Computed properties of CsTl2InBr4 (P2/m)

This crystal was derived from RbTl2InBr4 (P2/m) by replacing Rb by Cs.

Our DFT code relaxed the cell in r2SCAN, with our DFT code's soft PAW datasets, plane waves to 500 eV, Gaussian smearing of 0.02 eV. That geometry also served for the hybrid HSE06 (our DFT code). A copy was also relaxed with PBEsol (our DFT code) and the machine-learned potential PET-MAD-S 1.6.

Computing times, on virtual CPUs of a shared Intel Xeon server
Method | k-points | One run
r2SCAN (our DFT code) | 4×6×4 | 2.1 min on 2 CPUs
PBEsol (our DFT code) | 4×6×4 | 2.3 min on 1 CPU
r2SCAN+SOC (our DFT code) | 4×6×4 | 3.4 min on 2 CPUs
TASK (VASP) | 4×6×4 | not given
HSE06 (our DFT code) | 2×3×2 | 2.1 min on 1 CPU
DD-r2SCANH (VASP) | 2×3×2 | not given
PET-MAD-S 1.6 | n/a | under 1 s on 1 CPU
One run is the wall time to compute the 8-atom cell from scratch, at fixed geometry with those k-points, plus any analysis of its bands, orbitals and charges, which differs between methods. One run of DD-r2SCANH (VASP) leaves out the run for its permittivity.

Spin-orbit coupling is left out of the properties listed below, though the crystal holds Tl. The formation energy's elemental references include the Br2 molecule.

Monoclinic, P2/m (No. 10), with a = 8.357 Å, b = 4.831 Å, c = 8.375 Å, β = 109.4°
Br 2m (0.742, 0, 0.256), 2n (0.266, 1/2, 0.265)
Cs 1a (0, 0, 0)
In 1e (1/2, 1/2, 0)
Tl 1f (0, 1/2, 1/2), 1g (1/2, 0, 1/2)

Cs has 6 Br at 3.51 to 3.52 Å; Tl has 6 Br at 3.31 to 3.43 Å; In has 6 Br at 3.41 Å.

Property | r2SCAN | HSE06 | PBEsol | PET-MAD-S 1.6
Band gap (eV) | 2.51 | 2.90 | 1.93 | n/a
Formation energy (eV/atom) | −1.245 | n/a | −1.075 | −1.259
Volume per atom (Å³) | 39.86 | n/a | 37.66 | 39.65
Bulk modulus (GPa) | n/a | n/a | 19 | 17
Long-wavelength refractive index | 2.00 | n/a | 2.15 | n/a
Shear modulus (GPa) | n/a | n/a | 7 | 6

In r2SCAN the gap is direct; the valence edge is mainly Br p and In s; the conduction edge is mainly Tl p and In p. TASK in the program VASP disagrees on the band gap, giving 3.97 eV. The hybrid DD-r2SCANH in the program VASP disagrees on the band gap, giving 3.75 eV.

At 0 K, r2SCAN finds it unstable, with imaginary vibration at the zone centre (down to 39i cm⁻¹).